Orthorhombic CsPSO2 from first principles

CsPSO2 was built from CsPS3 (Immm) by replacing 66.7% of the S by O in an ordered pattern.

How was it computed?
The geometry is from HSE06 (our DFT code, 420 eV cutoff) under symmetry constraints. Single-point runs followed with r2SCAN+D3(BJ) (GPAW). Values from r2SCAN (our DFT code) and the machine-learned potential MACE-MPA-0+D3(BJ) follow a separate relaxation.

Computing times, on virtual CPUs of a shared AMD EPYC server
Method | k-points | One run
HSE06 (our DFT code) | 4×4×4 | 53 s on 2 CPUs
r2SCAN (our DFT code) | 4×4×4 | 28 s on 1 CPU
r2SCAN+D3(BJ) (GPAW) | 4×4×4 | not given
TASK (VASP) | 4×4×4 | not given
B1WC (VASP) | 2×2×2 | not given
HSE06+BSE (VASP) | 4×4×4 | not given
MACE-MPA-0+D3(BJ) | n/a | under 1 s on 1 CPU
One run is the wall time to compute the 10-atom cell from scratch, at fixed geometry with those k-points, plus any analysis of its bands, orbitals and charges, which differs between methods. The time of a method with +BSE in its name includes its semilocal bands and screening, but not the run whose gap it borrows.

A machine-learned potential finds that this structure, once disturbed, distorts and gains at least 33 meV per atom. The formation energy's elemental references include orthorhombic P and the S8 molecule.

Where are the atoms?
The crystal is orthorhombic (Immm). Its primitive cell in extended XYZ format, in Å:
10
Lattice="-3.5393 4.2584 4.4634 3.5393 -4.2584 4.4634 3.5393 4.2584 -4.4634" pbc="T T T"
P 0 0 3.022
P 0 0 5.905
S 0 1.572 4.463
S 3.539 2.687 0
O 1.281 0 2.262
O 2.258 4.258 2.201
O 2.258 4.258 -2.201
O 1.281 0 6.665
Cs 0 2.125 0
Cs 0 6.391 0

What does the calculation predict?
Method | Band gap (eV) | Formation energy (eV/atom) | Volume per atom (Å³)
HSE06 | 4.79 | −1.689 | 26.91
r2SCAN | 3.74 | −1.773 | 25.32
MACE-MPA-0+D3(BJ) | n/a | −1.773 | 24.10
r2SCAN+D3(BJ) | 3.85 | n/a | n/a

In HSE06 the gap is nearly direct. PBEsol+D3(BJ) in the program VASP disagrees on the volume per atom, giving 22.16 Å³. Excitons were added by the Bethe-Salpeter equation (HSE06+BSE, in VASP), on r2SCAN bands moved rigidly to the gap of HSE06. In tests, such excitons' binding energies lay 10 to 90% above those of published calculations. The ions are held still. In a polar crystal their screening weakens the real binding, at times severalfold if it is well under 1 eV. In HSE06+BSE, the lowest direct exciton's binding energy is 2.90 eV. The binding energy counts from the smallest direct gap, and that exciton is dark or weak.

What is known of its stability?
At 0 K, HSE06 finds it unstable, with imaginary vibration at the zone centre (down to 65i cm⁻¹).